RbLi2InF6 (R-3)

RbLi2InF6 was derived from NaLi2InF6 (R3) by replacing Na by Rb.

Method
r2SCAN: meta-GGA DFT (VASP), gave the structure
G0W0@r2SCAN: many-body GW (VASP), at the r2SCAN geometry
PBEsol: plane-wave DFT (VASP), relaxed for itself
SevenNet-0: machine-learned potential, relaxed for itself

Computing times, on virtual CPUs of a shared AMD EPYC server
Method | k-points | One run
r2SCAN (VASP) | 8×8×8 | 5.5 min on 12 CPUs
PBEsol (VASP) | 8×8×8 | 3.2 min on 6 CPUs
HSE06 (VASP) | 3×3×3 | 8.6 min on 16 CPUs
G0W0@r2SCAN (VASP) | 3×3×3 | 18 min on 16 CPUs
evGW0@r2SCAN (VASP) | 3×3×3 | 20 min on 16 CPUs
G0W0+BSE (VASP) | 4×4×4 | 9.8 min on 16 CPUs
SevenNet-0 | n/a | under 1 s on 1 CPU
One run is the wall time to compute the 10-atom cell from scratch, at fixed geometry with those k-points, plus any analysis of its bands, orbitals and charges, which differs between methods. Semilocal runs correct the energies, forces and stresses of HSE06 (VASP) for a coarse k-mesh, and a single run's time leaves them out. The time of a method with +BSE in its name includes its semilocal bands and screening, but not the run whose gap it borrows.

An atom moved by 2.3 Å as the cell relaxed, so its bonds may not be those that it was built with. The cell's proportions changed by 34% as it relaxed. The G0W0@r2SCAN gap is rough, as its basis and k-mesh aren't fully converged.

Properties
Property | Method and value
Band gap (eV) | r2SCAN gives 6.35, G0W0@r2SCAN gives 9.70, PBEsol gives 5.50
Formation energy (eV/atom) | r2SCAN gives −3.022, PBEsol gives −2.775, SevenNet-0 gives −2.747
Volume per atom (Å³) | r2SCAN gives 15.78, PBEsol gives 15.84, SevenNet-0 gives 16.63
Bulk modulus (GPa) | SevenNet-0 gives 28
Harmonic-mean electron mass (m_e) | r2SCAN gives 0.695

In r2SCAN the gap is indirect; the valence edge is mainly F p; the conduction edge is mainly In s and F p. The self-consistent evGW0@r2SCAN in the program VASP gives a band gap of 10.14 eV. Excitons were added by the Bethe-Salpeter equation (G0W0+BSE, in VASP), on r2SCAN bands moved rigidly to the gap of G0W0@r2SCAN. In tests, such excitons' binding energies lay 10 to 90% above those of published calculations. The ions are held still. In a polar crystal their screening weakens the real binding, at times severalfold if it is well under 1 eV. The equation's k-mesh and limited bands can put its refractive index 5% off, or 10% near the absorption edge. Too narrow a borrowed gap puts the excitons too low by as much, and an index too high. In G0W0+BSE, the lowest direct exciton's binding energy is 2.66 eV, the lowest bright exciton's energy is 7.35 eV and the mean refractive index at 589 nm is 1.38. The binding energy counts from the smallest direct gap, and that exciton is dark or weak.

Stability
At 0 K, SevenNet-0 finds no imaginary vibration in a supercell of 80 atoms.

Structure
The crystal is trigonal, R-3 (No. 148, hexagonal axes), with a = 5.298 Å, c = 19.473 Å. Its sites are Li 6c (0, 0, 0.1751); F 18f (0.3321, 0.0051, 0.1122); Rb 3a (0, 0, 0); In 3b (0, 0, 1/2). In has 6 F at 2.09 Å.